Computed properties of AgInSb2 (Pmm2)

AgInSb2 was derived from AgInSn2 (Pm; itself made from In by substitution) by replacing Sn by Sb.

How was it computed?
The geometry is from r2SCAN (our DFT code, 500 eV cutoff) under symmetry constraints. Values from the hybrid HSE06 (our DFT code) and PBEsol (our DFT code) follow a separate relaxation.

Computing times, on virtual CPUs of a shared Intel Xeon server
Method | k-points | One run
r2SCAN (our DFT code) | 11×9×5 | 1.7 min on 1 CPU
r2SCAN (GPAW) | 11×9×5 | not given
PBEsol (our DFT code) | 11×9×5 | 64 s on 1 CPU
v2-sregTM (VASP) | 11×9×5 | not given
LAK (VASP) | 11×9×5 | not given
HSE06 (our DFT code) | 9×7×4 | 2.9 min on 2 CPUs
One run is the wall time to compute the 4-atom cell from scratch, at fixed geometry with those k-points, plus any analysis of its bands, orbitals and charges, which differs between methods.

The cell's proportions changed by 36% as it relaxed. A machine-learned potential finds that this structure, once disturbed, distorts and gains at least 58 meV per atom. The Fermi velocity is from interpolated bands, which at times puts it 10 to 20% too low. HSE06 tends to make a metal's bands too wide and its moments too large, so a GGA is often nearer to measurement. The density of states is a broadened average over interpolated bands, and can be 20% or more from the value at the Fermi level itself.

Where are the atoms?
The crystal is orthorhombic (Pmm2). Its primitive cell in POSCAR format:
AgInSb2
1.0
3.2189 0 0.0635
0 3.5013 0
-0.1711 0 8.6744
Ag In Sb
1 1 2
Direct
0.5 0.5 0.7475
0 0 0.5267
0 0 0.9692
0.5 0.5 0.2566

What does the calculation predict?
Property | r2SCAN | HSE06 | PBEsol
Formation energy (eV/atom) | 0.235 | 0.171 | 0.138
Volume per atom (Å³) | 24.45 | 24.26 | 23.52
Density of states at E_F (states/eV per atom) | 0.49 | 0.40 | 0.49
Highest phonon at Γ (cm⁻¹) | n/a | 95 | 103
Mean Fermi velocity (10⁵ m/s) | 8.2 | 9.0 | 8.1

It has no band gap in r2SCAN. It has none in HSE06 either. The machine-learned potential MACE-MPA-0 has no result, as it relaxes the parent to another structure.

What is known of its stability?
At 0 K, PBEsol finds it unstable, with imaginary vibration at the zone centre (down to 41i cm⁻¹). In r2SCAN it is unstable against its elements.